Relaxed structures: SrNi2Ga9

In SrNi2Ga9, one Ga atom in 18 (2-fold site) was replaced by Cd, In or Pb. All runs used one cell of 24 atoms, in which the atoms and the lattice relaxed.

SrNi2Ga9 (P6/mmm), relaxed in r2SCAN:
{"group": "P6/mmm", "cell": {"a": 7.875, "c": 3.918}, "sites": [["Ga", "3f", 0, 0.5, 0], ["Ga", "6m", 0.208, 0.4161, 0.5], ["Ni", "2c", "1/3", "2/3", 0], ["Sr", "1a", 0, 0, 0]]}

SrNi2Ga9 (P6/mmm), relaxed in PBEsol:
{"group": "P6/mmm", "cell": {"a": 7.865, "c": 3.883}, "sites": [["Ga", "3f", 0, 0.5, 0], ["Ga", "6m", 0.2073, 0.4146, 0.5], ["Ni", "2c", "1/3", "2/3", 0], ["Sr", "1a", 0, 0, 0]]}

SrNi2Ga9 (P6/mmm), relaxed in HSE06:
{"group": "P6/mmm", "cell": {"a": 7.906, "c": 3.932}, "sites": [["Ga", "3f", 0, 0.5, 0], ["Ga", "6m", 0.2081, 0.4162, 0.5], ["Ni", "2c", "1/3", "2/3", 0], ["Sr", "1a", 0, 0, 0]]}

SrNi2Ga9 (P6/mmm), relaxed in HSE12s:
{"group": "P6/mmm", "cell": {"a": 7.896, "c": 3.928}, "sites": [["Ga", "3f", 0, 0.5, 0], ["Ga", "6m", 0.2083, 0.4167, 0.5], ["Ni", "2c", "1/3", "2/3", 0], ["Sr", "1a", 0, 0, 0]]}

Cd substituting for Ga (2-fold site) in SrNi2Ga9 (P6/mmm), 1 in 18, relaxed in r2SCAN (doubtful: the cell's symmetry or starting geometry may have kept it from a lower structure):
{"group": "Cmmm", "cell": {"a": 7.84, "b": 13.954, "c": 7.836}, "sites": [["Cd", "2b", 0, 0.5, 0], ["Ga", "2c", 0, 0.5, 0.5], ["Ga", "4e", 0.25, 0.25, 0], ["Ga", "4f", 0.25, 0.25, 0.5], ["Ga", "8n", 0, 0.2082, 0.2519], ["Ga", "16r", 0.1887, 0.393, 0.2524], ["Ni", "4i", 0, 0.3248, 0], ["Ni", "4j", 0, 0.3352, 0.5], ["Sr", "2a", 0, 0, 0], ["Sr", "2d", 0, 0, 0.5]]}

Cd substituting for Ga (2-fold site) in SrNi2Ga9 (P6/mmm), 1 in 18, relaxed in PBEsol (doubtful: the cell's symmetry or starting geometry may have kept it from a lower structure):
{"group": "Cmmm", "cell": {"a": 7.863, "b": 13.923, "c": 7.724}, "sites": [["Cd", "2b", 0, 0.5, 0], ["Ga", "2c", 0, 0.5, 0.5], ["Ga", "4e", 0.25, 0.25, 0], ["Ga", "4f", 0.25, 0.25, 0.5], ["Ga", "8n", 0, 0.2071, 0.252], ["Ga", "16r", 0.1902, 0.3941, 0.252], ["Ni", "4i", 0, 0.3249, 0], ["Ni", "4j", 0, 0.3348, 0.5], ["Sr", "2a", 0, 0, 0], ["Sr", "2d", 0, 0, 0.5]]}

Cd substituting for Ga (2-fold site) in SrNi2Ga9 (P6/mmm), 1 in 18, relaxed in HSE06 (doubtful: the cell's symmetry or starting geometry may have kept it from a lower structure):
{"group": "Cmmm", "cell": {"a": 7.899, "b": 13.976, "c": 7.848}, "sites": [["Cd", "2b", 0, 0.5, 0], ["Ga", "2c", 0, 0.5, 0.5], ["Ga", "4e", 0.25, 0.25, 0], ["Ga", "4f", 0.25, 0.25, 0.5], ["Ga", "8n", 0, 0.2078, 0.2517], ["Ga", "16r", 0.1888, 0.3933, 0.2527], ["Ni", "4i", 0, 0.324, 0], ["Ni", "4j", 0, 0.3347, 0.5], ["Sr", "2a", 0, 0, 0], ["Sr", "2d", 0, 0, 0.5]]}

Cd substituting for Ga (2-fold site) in SrNi2Ga9 (P6/mmm), 1 in 18, relaxed in HSE12s (doubtful: the cell's symmetry or starting geometry may have kept it from a lower structure):
{"group": "Cmmm", "cell": {"a": 7.892, "b": 13.963, "c": 7.84}, "sites": [["Cd", "2b", 0, 0.5, 0], ["Ga", "2c", 0, 0.5, 0.5], ["Ga", "4e", 0.25, 0.25, 0], ["Ga", "4f", 0.25, 0.25, 0.5], ["Ga", "8n", 0, 0.208, 0.2517], ["Ga", "16r", 0.1885, 0.393, 0.2529], ["Ni", "4i", 0, 0.3238, 0], ["Ni", "4j", 0, 0.3347, 0.5], ["Sr", "2a", 0, 0, 0], ["Sr", "2d", 0, 0, 0.5]]}

In substituting for Ga (2-fold site) in SrNi2Ga9 (P6/mmm), 1 in 18, relaxed in r2SCAN (doubtful: the cell's symmetry or starting geometry may have kept it from a lower structure):
{"group": "Cmmm", "cell": {"a": 7.816, "b": 14.049, "c": 7.871}, "sites": [["Ga", "2c", 0, 0.5, 0.5], ["Ga", "4e", 0.25, 0.25, 0], ["Ga", "4f", 0.25, 0.25, 0.5], ["Ga", "8n", 0, 0.2097, 0.2513], ["Ga", "16r", 0.1915, 0.3918, 0.2546], ["In", "2b", 0, 0.5, 0], ["Ni", "4i", 0, 0.3276, 0], ["Ni", "4j", 0, 0.3362, 0.5], ["Sr", "2a", 0, 0, 0], ["Sr", "2d", 0, 0, 0.5]]}

In substituting for Ga (2-fold site) in SrNi2Ga9 (P6/mmm), 1 in 18, relaxed in PBEsol (doubtful: the cell's symmetry or starting geometry may have kept it from a lower structure):
{"group": "Cmmm", "cell": {"a": 7.84, "b": 13.999, "c": 7.774}, "sites": [["Ga", "2c", 0, 0.5, 0.5], ["Ga", "4e", 0.25, 0.25, 0], ["Ga", "4f", 0.25, 0.25, 0.5], ["Ga", "8n", 0, 0.2087, 0.2513], ["Ga", "16r", 0.193, 0.3929, 0.2547], ["In", "2b", 0, 0.5, 0], ["Ni", "4i", 0, 0.3274, 0], ["Ni", "4j", 0, 0.3355, 0.5], ["Sr", "2a", 0, 0, 0], ["Sr", "2d", 0, 0, 0.5]]}

In substituting for Ga (2-fold site) in SrNi2Ga9 (P6/mmm), 1 in 18, relaxed in HSE06 (doubtful: the cell's symmetry or starting geometry may have kept it from a lower structure):
{"group": "Cmmm", "cell": {"a": 7.866, "b": 14.051, "c": 7.904}, "sites": [["Ga", "2c", 0, 0.5, 0.5], ["Ga", "4e", 0.25, 0.25, 0], ["Ga", "4f", 0.25, 0.25, 0.5], ["Ga", "8n", 0, 0.2094, 0.251], ["Ga", "16r", 0.1909, 0.3923, 0.255], ["In", "2b", 0, 0.5, 0], ["Ni", "4i", 0, 0.3272, 0], ["Ni", "4j", 0, 0.3357, 0.5], ["Sr", "2a", 0, 0, 0], ["Sr", "2d", 0, 0, 0.5]]}

In substituting for Ga (2-fold site) in SrNi2Ga9 (P6/mmm), 1 in 18, relaxed in HSE12s (doubtful: the cell's symmetry or starting geometry may have kept it from a lower structure):
{"group": "Cmmm", "cell": {"a": 7.867, "b": 14.012, "c": 7.898}, "sites": [["Ga", "2c", 0, 0.5, 0.5], ["Ga", "4e", 0.25, 0.25, 0], ["Ga", "4f", 0.25, 0.25, 0.5], ["Ga", "8n", 0, 0.2092, 0.2509], ["Ga", "16r", 0.1904, 0.3923, 0.2552], ["In", "2b", 0, 0.5, 0], ["Ni", "4i", 0, 0.3268, 0], ["Ni", "4j", 0, 0.3355, 0.5], ["Sr", "2a", 0, 0, 0], ["Sr", "2d", 0, 0, 0.5]]}

Pb substituting for Ga (2-fold site) in SrNi2Ga9 (P6/mmm), 1 in 18, relaxed in r2SCAN (doubtful: the cell's symmetry or starting geometry may have kept it from a lower structure):
{"group": "Cmmm", "cell": {"a": 7.842, "b": 14.222, "c": 7.909}, "sites": [["Ga", "2c", 0, 0.5, 0.5], ["Ga", "4e", 0.25, 0.25, 0], ["Ga", "4f", 0.25, 0.25, 0.5], ["Ga", "8n", 0, 0.2118, 0.2524], ["Ga", "16r", 0.1962, 0.3887, 0.2588], ["Ni", "4i", 0, 0.3259, 0], ["Ni", "4j", 0, 0.3374, 0.5], ["Pb", "2b", 0, 0.5, 0], ["Sr", "2a", 0, 0, 0], ["Sr", "2d", 0, 0, 0.5]]}

Pb substituting for Ga (2-fold site) in SrNi2Ga9 (P6/mmm), 1 in 18, relaxed in PBEsol (doubtful: the cell's symmetry or starting geometry may have kept it from a lower structure):
{"group": "Cmmm", "cell": {"a": 7.863, "b": 14.123, "c": 7.839}, "sites": [["Ga", "2c", 0, 0.5, 0.5], ["Ga", "4e", 0.25, 0.25, 0], ["Ga", "4f", 0.25, 0.25, 0.5], ["Ga", "8n", 0, 0.2108, 0.2523], ["Ga", "16r", 0.1968, 0.3902, 0.2591], ["Ni", "4i", 0, 0.3255, 0], ["Ni", "4j", 0, 0.3364, 0.5], ["Pb", "2b", 0, 0.5, 0], ["Sr", "2a", 0, 0, 0], ["Sr", "2d", 0, 0, 0.5]]}

Pb substituting for Ga (2-fold site) in SrNi2Ga9 (P6/mmm), 1 in 18, relaxed in HSE06 (doubtful: the cell's symmetry or starting geometry may have kept it from a lower structure):
{"group": "Cmmm", "cell": {"a": 7.917, "b": 14.161, "c": 7.948}, "sites": [["Ga", "2c", 0, 0.5, 0.5], ["Ga", "4e", 0.25, 0.25, 0], ["Ga", "4f", 0.25, 0.25, 0.5], ["Ga", "8n", 0, 0.2111, 0.2521], ["Ga", "16r", 0.1949, 0.39, 0.2593], ["Ni", "4i", 0, 0.3249, 0], ["Ni", "4j", 0, 0.3362, 0.5], ["Pb", "2b", 0, 0.5, 0], ["Sr", "2a", 0, 0, 0], ["Sr", "2d", 0, 0, 0.5]]}

Pb substituting for Ga (2-fold site) in SrNi2Ga9 (P6/mmm), 1 in 18, relaxed in HSE12s (doubtful: the cell's symmetry or starting geometry may have kept it from a lower structure):
{"group": "Cmmm", "cell": {"a": 7.929, "b": 14.093, "c": 7.944}, "sites": [["Ga", "2c", 0, 0.5, 0.5], ["Ga", "4e", 0.25, 0.25, 0], ["Ga", "4f", 0.25, 0.25, 0.5], ["Ga", "8n", 0, 0.2108, 0.2519], ["Ga", "16r", 0.1942, 0.39, 0.2596], ["Ni", "4i", 0, 0.3242, 0], ["Ni", "4j", 0, 0.3357, 0.5], ["Pb", "2b", 0, 0.5, 0], ["Sr", "2a", 0, 0, 0], ["Sr", "2d", 0, 0, 0.5]]}
